Relaxed structures: In5GaP5Sb

In In5GaP5Sb, every Sb atom was replaced by As or Bi. Each began in the structure of In5GaP5Sb, and the atoms and the lattice relaxed within its symmetry.

In5GaP5Bi (Pmm2), relaxed in PBEsol:
{"group": "Pmm2", "cell": {"a": 4.185, "b": 4.189, "c": 17.954}, "sites": [["Bi", "1c", 0.5, 0, 0.9228], ["Ga", "1d", 0.5, 0.5, 0.1793], ["In", "1a", 0, 0, 0.0282], ["In", "1a", 0, 0, 0.3294], ["In", "1a", 0, 0, 0.6541], ["In", "1d", 0.5, 0.5, 0.4917], ["In", "1d", 0.5, 0.5, 0.8174], ["P", "1b", 0, 0.5, 0.1099], ["P", "1b", 0, 0.5, 0.4105], ["P", "1b", 0, 0.5, 0.7359], ["P", "1c", 0.5, 0, 0.2478], ["P", "1c", 0.5, 0, 0.573]]}

In5GaP5As (Pmm2), held on the lattice of In5GaP5Sb, relaxed in r2SCAN:
{"group": "Pmm2", "cell": {"a": 4.194, "b": 4.196, "c": 17.848}, "sites": [["As", "1c", 0.5, 0, 0.9227], ["Ga", "1d", 0.5, 0.5, 0.1696], ["In", "1a", 0, 0, 0.0126], ["In", "1a", 0, 0, 0.3263], ["In", "1a", 0, 0, 0.6637], ["In", "1d", 0.5, 0.5, 0.495], ["In", "1d", 0.5, 0.5, 0.8328], ["P", "1b", 0, 0.5, 0.0975], ["P", "1b", 0, 0.5, 0.4106], ["P", "1b", 0, 0.5, 0.7482], ["P", "1c", 0.5, 0, 0.2415], ["P", "1c", 0.5, 0, 0.5793]]}

In5GaP5As (Pmm2), held on the lattice of In5GaP5Sb, relaxed in PBEsol:
{"group": "Pmm2", "cell": {"a": 4.176, "b": 4.178, "c": 17.765}, "sites": [["As", "1b", 0, 0.5, 0.0773], ["Ga", "1d", 0.5, 0.5, 0.8303], ["In", "1a", 0, 0, 0.3364], ["In", "1a", 0, 0, 0.6736], ["In", "1a", 0, 0, 0.9872], ["In", "1d", 0.5, 0.5, 0.1675], ["In", "1d", 0.5, 0.5, 0.5051], ["P", "1b", 0, 0.5, 0.4207], ["P", "1b", 0, 0.5, 0.7583], ["P", "1c", 0.5, 0, 0.2519], ["P", "1c", 0.5, 0, 0.5893], ["P", "1c", 0.5, 0, 0.9023]]}
